Relaxed structures: KPb2

One point defect at a time was put into KPb2: K vacancy; Pb vacancy; Pb interstitial. The perfect cell has 24 atoms. Its lattice was held, and the atoms relaxed.

KPb2 (Fd-3m), relaxed in PBE (Quantum ESPRESSO):
{"group": "Fd-3m", "origin": 2, "cell": {"a": 9.586}, "sites": [["K", "8b", 0.125, 0.125, 0.625], ["Pb", "16c", 0, 0, 0]]}

KPb2 (Fd-3m), relaxed in PBEsol+D3(BJ) (VASP):
{"group": "Fd-3m", "origin": 2, "cell": {"a": 9.22}, "sites": [["K", "8b", 0.125, 0.125, 0.625], ["Pb", "16c", 0, 0, 0]]}

KPb2 (Fd-3m), relaxed in PBEsol (SIESTA):
{"group": "Fd-3m", "origin": 2, "cell": {"a": 9.426}, "sites": [["K", "8b", 0.125, 0.125, 0.625], ["Pb", "16c", 0, 0, 0]]}

A neutral K vacancy in KPb2 (Fd-3m), 24-atom cell, relaxed in PBE (Quantum ESPRESSO):
{"group": "P-43m", "cell": {"a": 9.586}, "sites": [["K", "3c", 0, 0.5, 0.5], ["K", "4e", 0.2398, 0.2398, 0.7602], ["Pb", "4e", 0.3759, 0.3759, 0.3759], ["Pb", "12i", 0.1257, 0.1257, 0.3753]]}

A neutral K vacancy in KPb2 (Fd-3m), 24-atom cell, relaxed in PBEsol+D3(BJ) (VASP):
{"group": "P-43m", "cell": {"a": 9.22}, "sites": [["K", "3c", 0, 0.5, 0.5], ["K", "4e", 0.2414, 0.2414, 0.7586], ["Pb", "4e", 0.3756, 0.3756, 0.3756], ["Pb", "12i", 0.1249, 0.1249, 0.374]]}

A neutral K vacancy in KPb2 (Fd-3m), 24-atom cell, relaxed in PBEsol (SIESTA):
{"group": "P-43m", "cell": {"a": 9.426}, "sites": [["K", "3c", 0, 0.5, 0.5], ["K", "4e", 0.2403, 0.2403, 0.7597], ["Pb", "4e", 0.3757, 0.3757, 0.3757], ["Pb", "12i", 0.1253, 0.1253, 0.3746]]}

A neutral Pb vacancy in KPb2 (Fd-3m), 24-atom cell, relaxed in PBE (Quantum ESPRESSO):
{"group": "R-3m", "cell": {"a": 13.557, "c": 16.604}, "sites": [["K", "6c", 0, 0, 0.1221], ["K", "18h", 0.0007, 0.5004, 0.1249], ["Pb", "9d", 0, 0.5, 0.5], ["Pb", "18f", 0, 0.2515, 0], ["Pb", "18h", 0.0818, 0.1636, 0.6685]]}

A neutral Pb vacancy in KPb2 (Fd-3m), 24-atom cell, relaxed in PBEsol+D3(BJ) (VASP):
{"group": "R-3m", "cell": {"a": 13.039, "c": 15.97}, "sites": [["K", "6c", 0, 0, 0.1219], ["K", "18h", 0.0009, 0.5005, 0.1253], ["Pb", "9d", 0, 0.5, 0.5], ["Pb", "18f", 0, 0.2516, 0], ["Pb", "18h", 0.0817, 0.1634, 0.6653]]}

A neutral Pb vacancy in KPb2 (Fd-3m), 24-atom cell, relaxed in PBEsol (SIESTA):
{"group": "R-3m", "cell": {"a": 13.33, "c": 16.326}, "sites": [["K", "6c", 0, 0, 0.1216], ["K", "18h", 0.0004, 0.5002, 0.8749], ["Pb", "9d", 0, 0.5, 0.5], ["Pb", "18f", 0, 0.2519, 0], ["Pb", "18h", 0.0816, 0.1633, 0.6672]]}

A neutral Pb interstitial in KPb2 (Fd-3m), 24-atom cell, relaxed in PBE (Quantum ESPRESSO):
25
Lattice="0 0 -9.5864 0 -9.5864 0 -9.5864 0 0" pbc="T T T"
K -4.781 -4.842 -9.356
Pb -1.307 -6.038 -8.418
Pb -5.968 -1.364 -8.411
Pb -3.778 -8.343 -8.26
Pb -8.292 -3.827 -8.292
K -7.967 -8.014 -7.967
K -2.314 -2.384 -7.161
Pb -6.142 -6.306 -6.142
Pb -1.293 -8.488 -5.964
Pb -8.411 -1.364 -5.968
Pb -5.764 -3.256 -5.764
Pb -3.115 -5.811 -5.738
K -4.759 -9.481 -4.759
K -9.356 -4.842 -4.781
Pb -8.26 -8.343 -3.778
Pb -1.112 -1.191 -3.577
Pb -3.408 -3.462 -3.408
Pb -5.738 -5.811 -3.115
K -2.312 -7.234 -2.312
K -7.161 -2.384 -2.314
Pb -5.964 -8.488 -1.293
Pb -8.418 -6.038 -1.307
Pb -1.127 -3.649 -1.127
Pb -3.577 -1.191 -1.112
K -0.207 -0.275 -0.207
